Relaxed structures: BaCaHf2O6

Hydrostatic pressure was applied to BaCaHf2O6. The atoms and the lattice relaxed at each pressure.

BaCaHf2O6 (P4/mmm), at 3 GPa, relaxed in PBE:
{"group": "P4/mmm", "cell": {"a": 5.85, "c": 4.132}, "sites": [["Ba", "1c", 0.5, 0.5, 0], ["Ca", "1a", 0, 0, 0], ["Hf", "2e", 0, 0.5, 0.5], ["O", "2f", 0, 0.5, 0], ["O", "4k", 0.2455, 0.2455, 0.5]]}

BaCaHf2O6 (P4/mmm), at 6 GPa, relaxed in PBE:
{"group": "P4/mmm", "cell": {"a": 5.817, "c": 4.108}, "sites": [["Ba", "1c", 0.5, 0.5, 0], ["Ca", "1a", 0, 0, 0], ["Hf", "2e", 0, 0.5, 0.5], ["O", "2f", 0, 0.5, 0], ["O", "4k", 0.2453, 0.2453, 0.5]]}

BaCaHf2O6 (P4/mmm), at 9 GPa, relaxed in PBE:
{"group": "P4/mmm", "cell": {"a": 5.787, "c": 4.087}, "sites": [["Ba", "1c", 0.5, 0.5, 0], ["Ca", "1a", 0, 0, 0], ["Hf", "2e", 0, 0.5, 0.5], ["O", "2f", 0, 0.5, 0], ["O", "4k", 0.245, 0.245, 0.5]]}
